Crystal record: Mg3PdGa3Sn2 (P-62m)

This crystal was derived from Mg3PdGa3Ge2 (P-62m) by replacing Ge by Sn.

Method
Structure relaxed by PBEsol in the program VASP. Also run on that structure: the hybrid HSE06 (VASP). Relaxed separately: the machine-learned potential SevenNet-0 and r2SCAN (VASP).

Computing times, on virtual CPUs of a shared Intel Xeon server
Method | k-points | One run
PBEsol (VASP) | 5×5×8 | 1.7 min on 1 CPU
r2SCAN (VASP) | 5×5×8 | 2.6 min on 2 CPUs
HSE06 (VASP) | 6×6×8 | 22 min on 16 CPUs
SevenNet-0 | n/a | under 1 s on 1 CPU
One run is the wall time to compute the 9-atom cell from scratch, at fixed geometry with those k-points, plus any analysis of its bands, orbitals and charges, which differs between methods. HSE06 (VASP) takes its exact exchange from every second k-point along each axis.

PBEsol: This metal's shear constants change too much with the k-mesh or smearing to give. HSE06 tends to make a metal's bands too wide and its moments too large, so a GGA is often nearer to measurement. The density of states is a broadened average over interpolated bands, and can be 20% or more from the value at the Fermi level itself.

Structure
The crystal is hexagonal (P-62m). Its primitive cell in fractional coordinates:
a, b, c = 7.187, 7.187, 4.025 Å; α, β, γ = 90°, 90°, 120°
Mg 0.3716 0 0
Mg 0.6284 0.6284 0
Mg 0 0.3716 0
Ga 0.7677 0 0.5
Ga 0.2323 0.2323 0.5
Ga 0 0.7677 0.5
Sn 0.3333 0.6667 0.5
Sn 0.6667 0.3333 0.5
Pd 0 0 0

Stability
At 0 K, SevenNet-0 finds almost no stiffness against one strain.

Properties
Property | PBEsol | HSE06 | SevenNet-0 | r2SCAN
Formation energy (eV/atom) | −0.276 | n/a | −0.262 | −0.239
Volume per atom (Å³) | 20.00 | n/a | 21.15 | 20.15
Bulk modulus (GPa) | 59 | n/a | n/a | n/a
Density of states at E_F (states/eV per atom) | 0.34 | 0.27 | n/a | 0.27
Highest phonon at Γ (cm⁻¹) | 220 | n/a | 182 | n/a

It has no band gap in PBEsol. It has none in HSE06 either.